Relaxed structures: W2RuPt

One point defect at a time was put into W2RuPt: Pt-on-W antisite; Pt vacancy. The perfect cell has 32 atoms. Its lattice was held, and the atoms relaxed.

W2RuPt (I4/mmm), relaxed in PBEsol:
{"group": "I4/mmm", "cell": {"a": 3.886, "c": 7.813}, "sites": [["Pt", "2b", 0, 0, 0.5], ["Ru", "2a", 0, 0, 0], ["W", "4d", 0, 0.5, 0.25]]}

A neutral Pt-on-W antisite in W2RuPt (I4/mmm), 32-atom cell, relaxed in r2SCAN:
{"group": "P-4m2", "cell": {"a": 7.804, "c": 7.847}, "sites": [["Pt", "1b", 0.5, 0.5, 0], ["Pt", "4j", 0, 0.2497, 0.249], ["Pt", "4k", 0.2497, 0.5, 0.7497], ["Ru", "4j", 0, 0.2488, 0.7521], ["Ru", "4k", 0.2499, 0.5, 0.2536], ["W", "1a", 0, 0, 0], ["W", "1c", 0.5, 0.5, 0.5], ["W", "1d", 0, 0, 0.5], ["W", "2g", 0, 0.5, 0.5001], ["W", "2g", 0, 0.5, 0.9993], ["W", "4h", 0.2492, 0.2492, 0], ["W", "4i", 0.2494, 0.2494, 0.5]]}

A neutral Pt-on-W antisite in W2RuPt (I4/mmm), 32-atom cell, relaxed in PBEsol:
{"group": "P-4m2", "cell": {"a": 7.772, "c": 7.813}, "sites": [["Pt", "1b", 0.5, 0.5, 0], ["Pt", "4j", 0, 0.2498, 0.2491], ["Pt", "4k", 0.2497, 0.5, 0.7496], ["Ru", "4j", 0, 0.2488, 0.7522], ["Ru", "4k", 0.25, 0.5, 0.2528], ["W", "1a", 0, 0, 0], ["W", "1c", 0.5, 0.5, 0.5], ["W", "1d", 0, 0, 0.5], ["W", "2g", 0, 0.5, 0.5003], ["W", "2g", 0, 0.5, 0.9994], ["W", "4h", 0.2492, 0.2492, 0], ["W", "4i", 0.2496, 0.2496, 0.5]]}

A neutral Pt vacancy in W2RuPt (I4/mmm), 32-atom cell, relaxed in r2SCAN:
{"group": "P4/mmm", "cell": {"a": 7.804, "c": 7.847}, "sites": [["Pt", "1d", 0.5, 0.5, 0.5], ["Pt", "2e", 0, 0.5, 0.5], ["Pt", "4j", 0.2492, 0.2492, 0], ["Ru", "1a", 0, 0, 0], ["Ru", "1c", 0.5, 0.5, 0], ["Ru", "2f", 0, 0.5, 0], ["Ru", "4k", 0.2482, 0.2482, 0.5], ["W", "8s", 0, 0.2475, 0.2556], ["W", "8t", 0.2495, 0.5, 0.2483]]}

A neutral Pt vacancy in W2RuPt (I4/mmm), 32-atom cell, relaxed in PBEsol:
{"group": "P4/mmm", "cell": {"a": 7.772, "c": 7.813}, "sites": [["Pt", "1d", 0.5, 0.5, 0.5], ["Pt", "2e", 0, 0.5, 0.5], ["Pt", "4j", 0.2491, 0.2491, 0], ["Ru", "1a", 0, 0, 0], ["Ru", "1c", 0.5, 0.5, 0], ["Ru", "2f", 0, 0.5, 0], ["Ru", "4k", 0.2484, 0.2484, 0.5], ["W", "8s", 0, 0.2471, 0.2559], ["W", "8t", 0.2493, 0.5, 0.2482]]}
